Relaxed structures: ZrSn2S4Se2

In ZrSn2S4Se2, one Se atom in 12 was replaced by As, Te or I. All runs used one cell of 54 atoms, in which the atoms and the lattice relaxed.

ZrSn2S4Se2 (C2/m), relaxed in r2SCAN+D3(BJ):
{"group": "C2/m", "cell": {"a": 13.861, "b": 3.714, "c": 8.742, "beta": 104.38}, "sites": [["S", "4i", 0.0238, 0.5, 0.3098], ["S", "4i", 0.1899, 0, 0.6374], ["Se", "4i", 0.1352, 0, 0.0321], ["Sn", "4i", 0.1666, 0.5, 0.8285], ["Zr", "2c", 0, 0, 0.5]]}

ZrSn2S4Se2 (C2/m), relaxed in rVV10:
{"group": "C2/m", "cell": {"a": 13.797, "b": 3.78, "c": 8.748, "beta": 102.21}, "sites": [["S", "4i", 0.027, 0.5, 0.3101], ["S", "4i", 0.1908, 0, 0.6309], ["Se", "4i", 0.1313, 0, 0.0359], ["Sn", "4i", 0.167, 0.5, 0.8275], ["Zr", "2c", 0, 0, 0.5]]}

Te substituting for Se in ZrSn2S4Se2 (C2/m), 1 in 12, relaxed in r2SCAN+D3(BJ):
54
Lattice="0 -11.1682 0 -4.5518 -5.5841 -8.6055 9.3757 -5.5841 -8.2457" pbc="T T T"
S 4.365 -20.469 -14.217
S 4.365 -16.758 -14.217
S 4.393 -13.03 -14.221
Zr 3.564 -18.614 -12.613
Zr 3.601 -14.89 -12.634
Zr 3.601 -11.169 -12.634
S -1.02 -16.755 -11.604
S -1.018 -13.03 -11.599
S -1.02 -9.304 -11.604
S 5.901 -18.614 -11.423
S 5.903 -14.888 -11.413
S 5.903 -11.171 -11.413
S 2.822 -16.745 -11.035
S 2.807 -13.03 -11.046
S 2.822 -9.314 -11.035
Sn -1.79 -14.919 -10.009
Sn -1.79 -11.14 -10.009
Sn -1.775 -7.445 -9.995
Sn 5.149 -16.754 -9.814
Sn 5.106 -13.03 -9.812
Sn 5.149 -9.305 -9.814
Se 0.617 -14.896 -8.741
Se 0.617 -11.163 -8.741
Se 0.633 -7.445 -8.748
Se 7.563 -16.747 -8.567
Se 7.525 -13.03 -8.579
Se 7.563 -9.312 -8.567
Se -2.709 -9.278 -8.295
Se -2.709 -5.613 -8.295
Te -2.913 -13.03 -8.184
Se 4.212 -14.901 -8.11
Se 4.212 -11.158 -8.11
Se 4.233 -7.445 -8.112
Sn -0.267 -13.03 -7.014
Sn -0.299 -9.3 -7.044
Sn -0.299 -5.591 -7.044
Sn 6.622 -14.895 -6.866
Sn 6.622 -11.164 -6.866
Sn 6.649 -7.445 -6.867
S 2.002 -13.03 -5.806
S 2.015 -9.317 -5.812
S 2.015 -5.574 -5.812
S -1.078 -11.145 -5.42
S -1.065 -7.445 -5.445
S -1.078 -3.746 -5.42
S 5.841 -13.03 -5.27
S 5.856 -9.302 -5.268
S 5.856 -5.589 -5.268
Zr 1.193 -11.157 -4.207
Zr 1.262 -7.445 -4.235
Zr 1.193 -3.733 -4.207
S 0.436 -9.299 -2.645
S 0.436 -5.592 -2.645
S 0.454 -1.861 -2.614

Te substituting for Se in ZrSn2S4Se2 (C2/m), 1 in 12, relaxed in rVV10:
54
Lattice="0 -11.3657 0 -4.6679 -5.6829 -8.7878 9.1575 -5.6829 -8.1785" pbc="T T T"
S 4.127 -20.824 -14.304
S 4.127 -17.061 -14.304
S 4.168 -13.26 -14.306
Zr 3.298 -18.943 -12.685
Zr 3.371 -15.155 -12.727
Zr 3.371 -11.365 -12.727
S -1.2 -17.057 -11.822
S -1.179 -13.26 -11.828
S -1.2 -9.463 -11.822
S 5.683 -18.943 -11.506
S 5.692 -15.153 -11.492
S 5.692 -11.367 -11.492
S 2.562 -17.035 -11.125
S 2.545 -13.26 -11.138
S 2.562 -9.485 -11.125
Sn -1.923 -15.187 -10.178
Sn -1.923 -11.333 -10.178
Sn -1.926 -7.577 -10.152
Sn 4.954 -17.053 -9.845
Sn 4.881 -13.26 -9.846
Sn 4.954 -9.467 -9.845
Se 0.538 -15.166 -8.865
Se 0.538 -11.354 -8.865
Se 0.541 -7.577 -8.873
Se 7.427 -17.045 -8.559
Se 7.375 -13.26 -8.583
Se 7.427 -9.475 -8.559
Se -2.894 -9.447 -8.417
Se -2.894 -5.707 -8.417
Te -3.09 -13.26 -8.317
Se 3.968 -15.17 -8.098
Se 3.968 -11.35 -8.098
Se 3.993 -7.577 -8.104
Sn -0.368 -13.26 -7.097
Sn -0.429 -9.462 -7.125
Sn -0.429 -5.693 -7.125
Sn 6.442 -15.159 -6.821
Sn 6.442 -11.361 -6.821
Sn 6.469 -7.577 -6.818
S 1.916 -13.26 -5.827
S 1.936 -9.486 -5.832
S 1.936 -5.668 -5.832
S -1.211 -11.346 -5.46
S -1.186 -7.577 -5.481
S -1.211 -3.809 -5.46
S 5.669 -13.26 -5.177
S 5.697 -9.466 -5.171
S 5.697 -5.688 -5.171
Zr 1.178 -7.577 -4.259
Zr 1.066 -11.347 -4.224
Zr 1.066 -3.808 -4.224
S 0.33 -9.456 -2.668
S 0.33 -5.699 -2.668
S 0.346 -1.894 -2.633

I substituting for Se in ZrSn2S4Se2 (C2/m), 1 in 12, relaxed in r2SCAN+D3(BJ):
54
Lattice="0 -11.138 0 -4.5544 -5.569 -8.6635 9.4053 -5.569 -8.3106" pbc="T T T"
S 4.358 -20.417 -14.309
S 4.358 -16.71 -14.309
S 4.397 -12.994 -14.32
Zr 3.567 -18.563 -12.702
Zr 3.602 -14.85 -12.729
Zr 3.602 -11.138 -12.729
S -0.985 -16.739 -11.725
S -0.985 -9.25 -11.725
S -1.047 -12.994 -11.642
S 5.904 -18.563 -11.505
S 5.905 -14.848 -11.493
S 5.905 -11.141 -11.493
S 2.826 -16.699 -11.121
S 2.812 -12.994 -11.137
S 2.826 -9.29 -11.121
Sn -1.75 -14.937 -10.139
Sn -1.75 -11.052 -10.139
Sn -1.772 -7.425 -10.066
Sn 5.157 -16.71 -9.89
Sn 5.108 -12.994 -9.887
Sn 5.157 -9.279 -9.89
Se 0.615 -14.84 -8.822
Se 0.615 -11.149 -8.822
Se 0.639 -7.425 -8.809
Se 7.571 -16.699 -8.626
Se 7.517 -12.994 -8.637
Se 7.571 -9.29 -8.626
Se -2.698 -9.277 -8.359
Se -2.698 -5.574 -8.359
Se 4.212 -14.864 -8.185
I -2.939 -12.994 -8.176
Se 4.212 -11.125 -8.185
Se 4.241 -7.425 -8.184
Sn -0.282 -9.274 -7.092
Sn -0.282 -5.577 -7.092
Sn -0.078 -12.994 -7.018
Sn 6.621 -14.855 -6.92
Sn 6.621 -11.133 -6.92
Sn 6.658 -7.425 -6.925
S 2.114 -12.994 -5.8
S 2.014 -9.279 -5.838
S 2.014 -5.571 -5.838
S -1.025 -11.16 -5.479
S -1.078 -7.425 -5.463
S -1.025 -3.691 -5.479
S 5.85 -12.994 -5.321
S 5.862 -9.272 -5.32
S 5.862 -5.578 -5.32
Zr 1.208 -7.425 -4.278
Zr 1.222 -11.122 -4.221
Zr 1.222 -3.729 -4.221
S 0.476 -9.284 -2.632
S 0.476 -5.566 -2.632
S 0.472 -1.856 -2.635

I substituting for Se in ZrSn2S4Se2 (C2/m), 1 in 12, relaxed in rVV10:
54
Lattice="0 -11.3339 0 -4.6545 -5.667 -8.8488 9.1959 -5.667 -8.2697" pbc="T T T"
S 4.137 -20.774 -14.41
S 4.137 -17.005 -14.41
S 4.192 -13.223 -14.425
Zr 3.329 -18.89 -12.799
Zr 3.382 -15.114 -12.839
Zr 3.382 -11.332 -12.839
S -1.144 -17.039 -11.955
S -1.144 -9.406 -11.955
S -1.19 -13.223 -11.884
S 5.706 -18.89 -11.609
S 5.708 -15.109 -11.592
S 5.708 -11.336 -11.592
S 2.562 -13.223 -11.25
S 2.579 -16.99 -11.229
S 2.579 -9.456 -11.229
Sn -1.867 -15.196 -10.32
Sn -1.867 -11.25 -10.32
Sn -1.92 -7.556 -10.235
Sn 4.973 -17.005 -9.944
Sn 4.897 -13.223 -9.939
Sn 4.973 -9.441 -9.944
Se 0.556 -15.114 -8.962
Se 0.556 -11.332 -8.962
Se 0.555 -7.556 -8.94
Se 7.366 -13.223 -8.665
Se 7.445 -16.989 -8.639
Se 7.445 -9.457 -8.639
Se -2.876 -9.447 -8.491
Se -2.876 -5.664 -8.491
I -3.077 -13.223 -8.306
Se 3.975 -15.134 -8.197
Se 3.975 -11.312 -8.197
Se 4.017 -7.556 -8.196
Sn -0.403 -9.437 -7.182
Sn -0.403 -5.674 -7.182
Sn -0.14 -13.223 -7.114
Sn 6.447 -15.117 -6.894
Sn 6.447 -11.329 -6.894
Sn 6.495 -7.556 -6.899
S 1.941 -9.443 -5.864
S 1.941 -5.669 -5.864
S 2.055 -13.223 -5.819
S -1.141 -11.364 -5.532
S -1.201 -7.556 -5.499
S -1.141 -3.748 -5.532
S 5.688 -13.223 -5.248
S 5.704 -9.432 -5.247
S 5.704 -5.68 -5.247
Zr 1.11 -7.556 -4.316
Zr 1.112 -11.308 -4.243
Zr 1.112 -3.804 -4.243
S 0.379 -9.442 -2.657
S 0.379 -5.67 -2.657
S 0.357 -1.889 -2.667
